Hf6AuSn (Pm-3)

This crystal was modelled from Zr6AuSn (Pm-3) by replacing Zr by Hf.

How was it computed?
We optimised the atoms and lattice with plane-wave r2SCAN, keeping the symmetry. For comparison we relaxed it with the hybrid HSE06, PBEsol and the machine-learned potential PET-OMat-S.

Computing times, on virtual CPUs of a shared Intel Xeon server
Method | k-points | One run
r2SCAN | 6×6×6 | 1.9 min on 1 CPU
PBEsol | 6×6×6 | 77 s on 1 CPU
r2SCAN+SOC | 6×6×6 | 2.6 min on 2 CPUs
HSE06 | 5×5×5 | 70 s on 6 CPUs
PET-OMat-S | n/a | under 1 s on 1 CPU
One run is the wall time to compute the 8-atom cell from scratch, at fixed geometry with those k-points, plus any analysis of its bands, orbitals and charges, which differs between methods.

HSE06 tends to make a metal's bands too wide and its moments too large, so a GGA is often nearer to measurement. The density of states is a broadened average over interpolated bands, and can be 20% or more from the value at the Fermi level itself.

Where are the atoms?
The crystal is cubic (Pm-3). Its primitive cell in fractional coordinates:
a, b, c = 5.5, 5.5, 5.5 Å; α, β, γ = 90°, 90°, 90°
Hf 0.2461 0 0.5
Hf 0.7539 0 0.5
Hf 0.5 0.2461 0
Hf 0.5 0.7539 0
Hf 0 0.5 0.2461
Hf 0 0.5 0.7539
Sn 0.5 0.5 0.5
Au 0 0 0

What does the calculation predict?
Property | r2SCAN | HSE06 | PBEsol | PET-OMat-S
Formation energy (eV/atom) | −0.283 | −0.248 | −0.315 | −0.269
Volume per atom (Å³) | 20.79 | 21.05 | 20.22 | 21.07
Bulk modulus (GPa) | n/a | n/a | 129 | 120
Density of states within 0.4 eV of E_F (states/eV per atom) | 0.76 | 0.58 | 0.80 | n/a
Shear modulus (GPa) | n/a | n/a | 72 | 68
Debye temperature from elasticity (K) | n/a | n/a | 273 | 268

It has no band gap in r2SCAN, and the states at the Fermi level are mainly Hf d. It has none in HSE06 either.

What is known of its stability?
At 0 K, r2SCAN finds no imaginary vibration at the zone centre.